Relaxed structures: Hf2Ta2C3N

In Hf2Ta2C3N, every Ta atom was replaced by V, Nb or Mo. Each began in the structure of Hf2Ta2C3N, and the atoms and the lattice relaxed within its symmetry.

Hf2Ta2C3N (Pmmm), relaxed in PBEsol (VASP):
{"group": "Pmmm", "cell": {"a": 3.194, "b": 4.466, "c": 6.402}, "sites": [["C", "1g", 0, 0.5, 0.5], ["C", "2s", 0.5, 0, 0.2467], ["Hf", "1a", 0, 0, 0], ["Hf", "1c", 0, 0, 0.5], ["N", "1e", 0, 0.5, 0], ["Ta", "2t", 0.5, 0.5, 0.2661]]}

Hf2Ta2C3N (Pmmm), relaxed in LDA (Quantum ESPRESSO):
{"group": "Pmmm", "cell": {"a": 3.174, "b": 4.441, "c": 6.359}, "sites": [["C", "1g", 0, 0.5, 0.5], ["C", "2s", 0.5, 0, 0.2467], ["Hf", "1a", 0, 0, 0], ["Hf", "1c", 0, 0, 0.5], ["N", "1e", 0, 0.5, 0], ["Ta", "2t", 0.5, 0.5, 0.2652]]}

Hf2Ta2C3N (Pmmm), relaxed in MS-PBEl (VASP):
{"group": "Pmmm", "cell": {"a": 3.212, "b": 4.478, "c": 6.442}, "sites": [["C", "1g", 0, 0.5, 0.5], ["C", "2s", 0.5, 0, 0.2466], ["Hf", "1a", 0, 0, 0], ["Hf", "1c", 0, 0, 0.5], ["N", "1e", 0, 0.5, 0], ["Ta", "2t", 0.5, 0.5, 0.2689]]}

Hf2V2C3N (Pmmm), relaxed in PBEsol (VASP):
{"group": "Pmmm", "cell": {"a": 3.131, "b": 4.305, "c": 6.271}, "sites": [["C", "1g", 0, 0.5, 0.5], ["C", "2s", 0.5, 0, 0.2499], ["Hf", "1a", 0, 0, 0], ["Hf", "1c", 0, 0, 0.5], ["N", "1e", 0, 0.5, 0], ["V", "2t", 0.5, 0.5, 0.2734]]}

Hf2V2C3N (Pmmm), relaxed in LDA (Quantum ESPRESSO):
{"group": "Pmmm", "cell": {"a": 3.109, "b": 4.279, "c": 6.226}, "sites": [["C", "1g", 0, 0.5, 0.5], ["C", "2s", 0.5, 0, 0.2498], ["Hf", "1a", 0, 0, 0], ["Hf", "1c", 0, 0, 0.5], ["N", "1e", 0, 0.5, 0], ["V", "2t", 0.5, 0.5, 0.2726]]}

Hf2V2C3N (Pmmm), relaxed in MS-PBEl (VASP):
{"group": "Pmmm", "cell": {"a": 3.16, "b": 4.326, "c": 6.311}, "sites": [["C", "1g", 0, 0.5, 0.5], ["C", "2s", 0.5, 0, 0.2496], ["Hf", "1a", 0, 0, 0], ["Hf", "1c", 0, 0, 0.5], ["N", "1e", 0, 0.5, 0], ["V", "2t", 0.5, 0.5, 0.275]]}

Hf2Nb2C3N (Pmmm), relaxed in PBEsol (VASP):
{"group": "Pmmm", "cell": {"a": 3.197, "b": 4.47, "c": 6.412}, "sites": [["C", "1g", 0, 0.5, 0.5], ["C", "2s", 0.5, 0, 0.247], ["Hf", "1a", 0, 0, 0], ["Hf", "1c", 0, 0, 0.5], ["N", "1e", 0, 0.5, 0], ["Nb", "2t", 0.5, 0.5, 0.2658]]}

Hf2Nb2C3N (Pmmm), relaxed in LDA (Quantum ESPRESSO):
{"group": "Pmmm", "cell": {"a": 3.179, "b": 4.449, "c": 6.374}, "sites": [["C", "1g", 0, 0.5, 0.5], ["C", "2s", 0.5, 0, 0.247], ["Hf", "1a", 0, 0, 0], ["Hf", "1c", 0, 0, 0.5], ["N", "1e", 0, 0.5, 0], ["Nb", "2t", 0.5, 0.5, 0.2651]]}

Hf2Nb2C3N (Pmmm), relaxed in MS-PBEl (VASP):
{"group": "Pmmm", "cell": {"a": 3.218, "b": 4.49, "c": 6.455}, "sites": [["C", "1g", 0, 0.5, 0.5], ["C", "2s", 0.5, 0, 0.2468], ["Hf", "1a", 0, 0, 0], ["Hf", "1c", 0, 0, 0.5], ["N", "1e", 0, 0.5, 0], ["Nb", "2t", 0.5, 0.5, 0.268]]}

Hf2Mo2C3N (Pmmm), relaxed in PBEsol (VASP):
{"group": "Pmmm", "cell": {"a": 3.198, "b": 4.388, "c": 6.327}, "sites": [["C", "1g", 0, 0.5, 0.5], ["C", "2s", 0.5, 0, 0.2493], ["Hf", "1a", 0, 0, 0], ["Hf", "1c", 0, 0, 0.5], ["Mo", "2t", 0.5, 0.5, 0.2767], ["N", "1e", 0, 0.5, 0]]}

Hf2Mo2C3N (Pmmm), relaxed in LDA (Quantum ESPRESSO):
{"group": "Pmmm", "cell": {"a": 3.178, "b": 4.366, "c": 6.283}, "sites": [["C", "1g", 0, 0.5, 0.5], ["C", "2s", 0.5, 0, 0.2496], ["Hf", "1a", 0, 0, 0], ["Hf", "1c", 0, 0, 0.5], ["Mo", "2t", 0.5, 0.5, 0.2754], ["N", "1e", 0, 0.5, 0]]}

Hf2Mo2C3N (Pmmm), relaxed in r2SCAN (VASP):
{"group": "Pmmm", "cell": {"a": 3.234, "b": 4.41, "c": 6.367}, "sites": [["C", "1g", 0, 0.5, 0.5], ["C", "2s", 0.5, 0, 0.2484], ["Hf", "1a", 0, 0, 0], ["Hf", "1c", 0, 0, 0.5], ["Mo", "2t", 0.5, 0.5, 0.281], ["N", "1e", 0, 0.5, 0]]}

Hf2Mo2C3N (Pmmm), relaxed in MS-PBEl (VASP):
{"group": "Pmmm", "cell": {"a": 3.229, "b": 4.406, "c": 6.367}, "sites": [["C", "1g", 0, 0.5, 0.5], ["C", "2s", 0.5, 0, 0.2484], ["Hf", "1a", 0, 0, 0], ["Hf", "1c", 0, 0, 0.5], ["Mo", "2t", 0.5, 0.5, 0.2812], ["N", "1e", 0, 0.5, 0]]}

Hf2V2C3N (Pmmm), held on the lattice of Hf2Ta2C3N, relaxed in PBEsol (VASP):
{"group": "Pmmm", "cell": {"a": 3.194, "b": 4.466, "c": 6.402}, "sites": [["C", "1g", 0, 0.5, 0.5], ["C", "2s", 0.5, 0, 0.2505], ["Hf", "1a", 0, 0, 0], ["Hf", "1c", 0, 0, 0.5], ["N", "1e", 0, 0.5, 0], ["V", "2t", 0.5, 0.5, 0.2767]]}

Hf2V2C3N (Pmmm), held on the lattice of Hf2Ta2C3N, relaxed in LDA (Quantum ESPRESSO):
{"group": "Pmmm", "cell": {"a": 3.174, "b": 4.441, "c": 6.359}, "sites": [["C", "1g", 0, 0.5, 0.5], ["C", "2s", 0.5, 0, 0.2505], ["Hf", "1a", 0, 0, 0], ["Hf", "1c", 0, 0, 0.5], ["N", "1e", 0, 0.5, 0], ["V", "2t", 0.5, 0.5, 0.2761]]}

Hf2V2C3N (Pmmm), held on the lattice of Hf2Ta2C3N, relaxed in MS-PBEl (VASP):
{"group": "Pmmm", "cell": {"a": 3.212, "b": 4.477, "c": 6.442}, "sites": [["C", "1g", 0, 0.5, 0.5], ["C", "2s", 0.5, 0, 0.2503], ["Hf", "1a", 0, 0, 0], ["Hf", "1c", 0, 0, 0.5], ["N", "1e", 0, 0.5, 0], ["V", "2t", 0.5, 0.5, 0.2786]]}
